Relaxed structures: Al2O3

Biaxial strain was applied to Al2O3 in the (001) plane. Positive strain is tensile. The atoms and the rest of the lattice relaxed, so that the only stress is the imposed one.

Al2O3 (Cmc21), relaxed in r2SCAN (VASP):
{"group": "Cmc2_1", "cell": {"a": 9.678, "b": 5.509, "c": 4.928}, "sites": [["Al", "8b", 0.1682, 0.1606, 0], ["O", "4a", 0, 0.2182, 0.9433], ["O", "8b", 0.2214, 0.1197, 0.344]]}

Al2O3 (Cmc21), +1% biaxial strain in the (001) plane, relaxed in r2SCAN (VASP):
{"group": "Cmc2_1", "cell": {"a": 9.773, "b": 5.565, "c": 4.9}, "sites": [["Al", "8b", 0.1681, 0.1598, 0.9987], ["O", "4a", 0, 0.2113, 0.9456], ["O", "8b", 0.2228, 0.1193, 0.3442]]}

Al2O3 (Cmc21), +1% biaxial strain in the (001) plane, relaxed in PBEsol (VASP):
{"group": "Cmc2_1", "cell": {"a": 9.814, "b": 5.589, "c": 4.913}, "sites": [["Al", "8b", 0.1678, 0.1595, 0.999], ["O", "4a", 0, 0.2109, 0.9441], ["O", "8b", 0.2232, 0.1192, 0.3446]]}

Al2O3 (Cmc21), +2% biaxial strain in the (001) plane, relaxed in r2SCAN (VASP):
{"group": "Cmc2_1", "cell": {"a": 9.87, "b": 5.62, "c": 4.868}, "sites": [["Al", "8b", 0.1678, 0.1592, 0.9973], ["O", "4a", 0, 0.2056, 0.9476], ["O", "8b", 0.2239, 0.1191, 0.3446]]}

Al2O3 (Cmc21), +2% biaxial strain in the (001) plane, relaxed in PBEsol (VASP):
{"group": "Cmc2_1", "cell": {"a": 9.911, "b": 5.644, "c": 4.88}, "sites": [["Al", "8b", 0.1676, 0.1589, 0.9976], ["O", "4a", 0, 0.2051, 0.9461], ["O", "8b", 0.2242, 0.119, 0.3451]]}

Al2O3 (Cmc21), +3% biaxial strain in the (001) plane, relaxed in r2SCAN (VASP):
{"group": "Cmc2_1", "cell": {"a": 9.967, "b": 5.675, "c": 4.834}, "sites": [["Al", "8b", 0.1674, 0.1588, 0.9959], ["O", "4a", 0, 0.201, 0.9488], ["O", "8b", 0.2245, 0.1191, 0.3454]]}

Al2O3 (Cmc21), +3% biaxial strain in the (001) plane, relaxed in PBEsol (VASP):
{"group": "Cmc2_1", "cell": {"a": 10.009, "b": 5.7, "c": 4.843}, "sites": [["Al", "8b", 0.1671, 0.1586, 0.9961], ["O", "4a", 0, 0.2008, 0.9473], ["O", "8b", 0.2248, 0.119, 0.346]]}

Al2O3 (Cmc21), +3% biaxial strain in the (001) plane, other dimensions held, relaxed in r2SCAN (VASP):
{"group": "Cmc2_1", "cell": {"a": 9.967, "b": 5.675, "c": 4.928}, "sites": [["Al", "8b", 0.1683, 0.1572, 0.9964], ["O", "4a", 0, 0.1969, 0.9559], ["O", "8b", 0.2261, 0.1186, 0.3414]]}

Al2O3 (Cmc21), +3% biaxial strain in the (001) plane, other dimensions held, relaxed in PBEsol (VASP):
{"group": "Cmc2_1", "cell": {"a": 10.009, "b": 5.7, "c": 4.942}, "sites": [["Al", "8b", 0.1681, 0.1568, 0.9966], ["O", "4a", 0, 0.1959, 0.9551], ["O", "8b", 0.2266, 0.1185, 0.3416]]}
